Trigonal NbSnS3Se from first principles

The starting structure is that of SnS2 (P-3m1), with 1/4 of the S replaced by Se and 1/2 of the Sn replaced by Nb in one ordered arrangement.

Method
Structure relaxed by PBE+D3(BJ) in our DFT code.

Computing times, on virtual CPUs of a shared Intel Xeon (Granite Rapids) server
Method | k-points | One run
PBE+D3(BJ) (our DFT code) | 12×12×3 | 81 s on 1 CPU
r2SCAN+rVV10 (VASP) | 12×12×3 | not given
One run is the wall time to compute the 6-atom cell from scratch, at fixed geometry with those k-points, plus any analysis of its bands, orbitals and charges, which differs between methods.

The density of states is a broadened average over interpolated bands, and can be 20% or more from the value at the Fermi level itself. The formation energy's elemental references include the S8 molecule.

Structure
The crystal is trigonal (P3m1). Its primitive cell in extended XYZ format, in Å:
6
Lattice="1.7737 -3.0721 0 -3.5474 0 0 0 0 -11.626" pbc="T T T"
S 0 -2.048 -7.234
S -1.774 -1.024 -4.323
S 0 -2.048 -1.615
Se -1.774 -1.024 -10.029
Nb 0 0 -5.776
Sn 0 0 -0.088

Stability
At 0 K, PBE+D3(BJ) finds no imaginary vibration at the zone centre.

Properties
Property | PBE+D3(BJ)
Formation energy (eV/atom) | −0.723
Bulk modulus (GPa) | 42
Density of states within 0.4 eV of E_F (states/eV per atom) | 0.38
Shear modulus (GPa) | 27